Relaxed structures: SiO2

In SiO2, one Si atom in 12 was replaced by Mg, Pd or Ir. All runs used one cell of 36 atoms, in which the atoms and the lattice relaxed.

Mg substituting for Si in SiO2 (P6322), 1 in 12, spin-polarized, relaxed in r2SCAN:
{"group": "P3", "cell": {"a": 8.831, "c": 8.711}, "sites": [["Mg", "1a", 0, 0, 0.0675], ["O", "1a", 0, 0, 0.2832], ["O", "1b", "1/3", "2/3", 0.243], ["O", "1c", "2/3", "1/3", 0.2506], ["O", "3d", 0.0464, 0.1896, 0.5335], ["O", "3d", 0.1428, 0.5217, 0.4872], ["O", "3d", 0.1887, 0.477, 0.9969], ["O", "3d", 0.2247, 0.0741, 0.9755], ["O", "3d", 0.3737, 0.0023, 0.7465], ["O", "3d", 0.4749, 0.1911, 0.4951], ["O", "3d", 0.5452, 0.1363, 0.0051], ["Si", "1a", 0, 0, 0.4658], ["Si", "1b", "1/3", "2/3", 0.0592], ["Si", "1b", "1/3", "2/3", 0.4268], ["Si", "1c", "2/3", "1/3", 0.0672], ["Si", "1c", "2/3", "1/3", 0.4345], ["Si", "3d", 0.3413, 0.0008, 0.5644], ["Si", "3d", 0.3566, 0.0049, 0.9299]]}

Mg substituting for Si in SiO2 (P6322), 1 in 12, spin-polarized, relaxed in PBEsol:
{"group": "P3", "cell": {"a": 8.913, "c": 8.717}, "sites": [["Mg", "1a", 0, 0, 0.9371], ["O", "1a", 0, 0, 0.7189], ["O", "1b", "1/3", "2/3", 0.7558], ["O", "1c", "2/3", "1/3", 0.7513], ["O", "3d", 0.0425, 0.8547, 0.4688], ["O", "3d", 0.1447, 0.6247, 0.5111], ["O", "3d", 0.1867, 0.7072, 0.0026], ["O", "3d", 0.2255, 0.1538, 0.0195], ["O", "3d", 0.3712, 0.368, 0.2529], ["O", "3d", 0.4769, 0.2877, 0.5062], ["O", "3d", 0.5483, 0.4117, 0.9975], ["Si", "1a", 0, 0, 0.5352], ["Si", "1b", "1/3", "2/3", 0.5715], ["Si", "1b", "1/3", "2/3", 0.9406], ["Si", "1c", "2/3", "1/3", 0.5669], ["Si", "1c", "2/3", "1/3", 0.9357], ["Si", "3d", 0.3415, 0.3402, 0.4357], ["Si", "3d", 0.3571, 0.3508, 0.0679]]}

Pd substituting for Si in SiO2 (P6322), 1 in 12, spin-polarized, relaxed in r2SCAN:
{"group": "P3", "cell": {"a": 8.652, "c": 8.751}, "sites": [["O", "1a", 0, 0, 0.2533], ["O", "1b", "1/3", "2/3", 0.2908], ["O", "1c", "2/3", "1/3", 0.2404], ["O", "3d", 0.0625, 0.1982, 0.4982], ["O", "3d", 0.1363, 0.5287, 0.5387], ["O", "3d", 0.1994, 0.4451, 0.9577], ["O", "3d", 0.2006, 0.0732, 0.009], ["O", "3d", 0.3345, 0.0498, 0.7472], ["O", "3d", 0.4692, 0.1943, 0.4831], ["O", "3d", 0.5292, 0.1339, 0.9972], ["Pd", "1b", "1/3", "2/3", 0.0722], ["Si", "1a", 0, 0, 0.0702], ["Si", "1a", 0, 0, 0.4361], ["Si", "1b", "1/3", "2/3", 0.4763], ["Si", "1c", "2/3", "1/3", 0.0579], ["Si", "1c", "2/3", "1/3", 0.4231], ["Si", "3d", 0.3308, 0.0139, 0.9279], ["Si", "3d", 0.333, 0.0107, 0.5676]]}

Pd substituting for Si in SiO2 (P6322), 1 in 12, spin-polarized, relaxed in PBEsol:
{"group": "P3", "cell": {"a": 8.693, "c": 8.78}, "sites": [["O", "1a", 0, 0, 0.7592], ["O", "1b", "1/3", "2/3", 0.7471], ["O", "1c", "2/3", "1/3", 0.7104], ["O", "3d", 0.0468, 0.7149, 0.2527], ["O", "3d", 0.0589, 0.8613, 0.5164], ["O", "3d", 0.1351, 0.6043, 0.502], ["O", "3d", 0.1994, 0.1372, 0.0024], ["O", "3d", 0.2046, 0.7382, 0.9913], ["O", "3d", 0.4695, 0.2741, 0.4627], ["O", "3d", 0.5339, 0.4203, 0.0415], ["Pd", "1c", "2/3", "1/3", 0.9268], ["Si", "1a", 0, 0, 0.5763], ["Si", "1a", 0, 0, 0.942], ["Si", "1b", "1/3", "2/3", 0.564], ["Si", "1b", "1/3", "2/3", 0.9304], ["Si", "1c", "2/3", "1/3", 0.5246], ["Si", "3d", 0.0108, 0.6771, 0.4326], ["Si", "3d", 0.0147, 0.6791, 0.0716]]}

Ir substituting for Si in SiO2 (P6322), 1 in 12, spin-polarized, relaxed in r2SCAN:
{"group": "P3", "cell": {"a": 8.594, "c": 8.767}, "sites": [["Ir", "1a", 0, 0, 0.0803], ["O", "1a", 0, 0, 0.2921], ["O", "1b", "1/3", "2/3", 0.2402], ["O", "1c", "2/3", "1/3", 0.2549], ["O", "3d", 0.0014, 0.3841, 0.7479], ["O", "3d", 0.0633, 0.1998, 0.5382], ["O", "3d", 0.1337, 0.53, 0.483], ["O", "3d", 0.1989, 0.4646, 0.9976], ["O", "3d", 0.2029, 0.0761, 0.9466], ["O", "3d", 0.4665, 0.1994, 0.4996], ["O", "3d", 0.5277, 0.1337, 0.0125], ["Si", "1a", 0, 0, 0.4798], ["Si", "1b", "1/3", "2/3", 0.0577], ["Si", "1b", "1/3", "2/3", 0.4225], ["Si", "1c", "2/3", "1/3", 0.0719], ["Si", "1c", "2/3", "1/3", 0.4371], ["Si", "3d", 0.3412, 0.0001, 0.927], ["Si", "3d", 0.3452, 0.0001, 0.5688]]}

Ir substituting for Si in SiO2 (P6322), 1 in 12, spin-polarized, relaxed in PBEsol:
{"group": "P3", "cell": {"a": 8.63, "c": 8.794}, "sites": [["Ir", "1a", 0, 0, 0.9184], ["O", "1a", 0, 0, 0.7095], ["O", "1b", "1/3", "2/3", 0.7592], ["O", "1c", "2/3", "1/3", 0.7454], ["O", "3d", 0.0015, 0.6193, 0.2518], ["O", "3d", 0.0639, 0.8637, 0.4637], ["O", "3d", 0.1335, 0.6029, 0.5162], ["O", "3d", 0.1992, 0.7349, 0.0019], ["O", "3d", 0.2008, 0.1249, 0.0531], ["O", "3d", 0.4664, 0.2669, 0.5005], ["O", "3d", 0.526, 0.392, 0.9877], ["Si", "1a", 0, 0, 0.5209], ["Si", "1b", "1/3", "2/3", 0.5767], ["Si", "1b", "1/3", "2/3", 0.9421], ["Si", "1c", "2/3", "1/3", 0.5631], ["Si", "1c", "2/3", "1/3", 0.9288], ["Si", "3d", 0.0003, 0.661, 0.0724], ["Si", "3d", 0.345, 0.3448, 0.4313]]}
